Relaxed structures: MoPt2Si2Ge

The outermost plane of Si on both faces of a (010) film of MoPt2Si2Ge was replaced by V, Ni or Sn. The film has 12 atoms in its cell. They relaxed, at the in-plane lattice that an earlier step gave it.

A (010) film of MoPt2Si2Ge, about 9 Å thick (on the ordered crystal's own axes), relaxed in PBEsol:
12
Lattice="5.5173 0 0 0 3.5124 0 0 0 21.0865" pbc="T T F"
Si 3.827 1.756 6.664
Mo 5.479 0 7.018
Pt 2.74 0 7.792
Ge 1.007 1.756 8.457
Si 4.597 0 9.384
Pt 2.804 1.756 10.229
Pt 0.045 1.756 10.857
Si 1.838 0 11.702
Ge 3.765 1.756 12.629
Pt 5.499 0 13.295
Mo 2.72 0 14.068
Si 1.068 1.756 14.423

A (010) film of MoPt2Si2Ge, about 9 Å thick (on the ordered crystal's own axes), relaxed in r2SCAN:
12
Lattice="5.5173 0 0 0 3.5124 0 0 0 21.0865" pbc="T T F"
Si 3.827 1.756 6.62
Mo 5.484 0 6.975
Pt 2.755 0 7.775
Ge 1.012 1.756 8.437
Si 4.604 0 9.356
Pt 2.772 1.756 10.261
Pt 0.014 1.756 10.825
Si 1.846 0 11.73
Ge 3.77 1.756 12.649
Pt 5.513 0 13.312
Mo 2.725 0 14.111
Si 1.068 1.756 14.467

A (010) film of MoPt2Si2Ge, about 9 Å thick (on the ordered crystal's own axes), with V for the outermost Si, relaxed in PBEsol:
12
Lattice="5.5173 0 0 0 3.5124 0 0 0 20.7563" pbc="T T F"
V 3.821 1.756 6.138
Mo 5.393 0 6.81
Pt 2.798 0 7.668
Ge 1.075 1.756 8.215
Si 4.592 0 9.244
Pt 2.774 1.756 10.102
Pt 0.015 1.756 10.655
Si 1.834 0 11.512
Ge 3.833 1.756 12.541
Pt 0.04 0 13.088
Mo 2.635 0 13.947
V 1.063 1.756 14.618

A (010) film of MoPt2Si2Ge, about 9 Å thick (on the ordered crystal's own axes), with V for the outermost Si, relaxed in r2SCAN:
12
Lattice="5.5173 0 0 0 3.5124 0 0 0 20.7563" pbc="T T F"
V 3.804 1.756 6.092
Mo 5.409 0 6.762
Pt 2.81 0 7.645
Ge 1.084 1.756 8.203
Si 4.601 0 9.212
Pt 2.745 1.756 10.127
Pt 5.504 1.756 10.63
Si 1.842 0 11.544
Ge 3.843 1.756 12.554
Pt 0.051 0 13.111
Mo 2.651 0 13.994
V 1.046 1.756 14.664

A (010) film of MoPt2Si2Ge, about 9 Å thick (on the ordered crystal's own axes), with Ni for the outermost Si, relaxed in PBEsol:
12
Lattice="5.5173 0 0 0 3.5124 0 0 0 20.7563" pbc="T T F"
Ni 3.848 1.756 6.153
Mo 5.305 0 6.897
Pt 2.78 0 7.651
Ge 1.116 1.756 8.178
Si 4.604 0 9.259
Pt 2.8 1.756 10.1
Pt 0.041 1.756 10.656
Si 1.845 0 11.497
Ge 3.874 1.756 12.578
Pt 0.021 0 13.106
Mo 2.547 0 13.859
Ni 1.09 1.756 14.603

A (010) film of MoPt2Si2Ge, about 9 Å thick (on the ordered crystal's own axes), with Ni for the outermost Si, relaxed in r2SCAN:
12
Lattice="5.5173 0 0 0 3.5124 0 0 0 20.7563" pbc="T T F"
Ni 3.876 1.756 6.112
Mo 5.321 0 6.855
Pt 2.781 0 7.612
Ge 1.131 1.756 8.159
Si 4.587 0 9.22
Pt 2.759 1.756 10.144
Pt 0 1.756 10.612
Si 1.828 0 11.536
Ge 3.89 1.756 12.597
Pt 0.022 0 13.144
Mo 2.562 0 13.901
Ni 1.117 1.756 14.645

A (010) film of MoPt2Si2Ge, about 9 Å thick (on the ordered crystal's own axes), with Sn for the outermost Si, relaxed in PBEsol:
12
Lattice="5.5173 0 0 0 3.5124 0 0 0 20.7563" pbc="T T F"
Sn 3.504 1.756 5.771
Mo 5.51 0 6.872
Pt 2.84 0 7.697
Ge 1.083 1.756 8.255
Si 4.672 0 9.219
Pt 2.845 1.756 10.093
Pt 0.087 1.756 10.664
Si 1.913 0 11.538
Ge 3.842 1.756 12.501
Pt 0.081 0 13.059
Mo 2.751 0 13.885
Sn 0.745 1.756 14.985

A (010) film of MoPt2Si2Ge, about 9 Å thick (on the ordered crystal's own axes), with Sn for the outermost Si, relaxed in r2SCAN:
12
Lattice="5.5173 0 0 0 3.5124 0 0 0 20.7563" pbc="T T F"
Sn 3.446 1.756 5.691
Mo 5.514 0 6.843
Pt 2.868 0 7.673
Ge 1.105 1.756 8.232
Si 4.69 0 9.195
Pt 2.831 1.756 10.121
Pt 0.072 1.756 10.635
Si 1.931 0 11.562
Ge 3.864 1.756 12.524
Pt 0.109 0 13.083
Mo 2.756 0 13.913
Sn 0.687 1.756 15.066
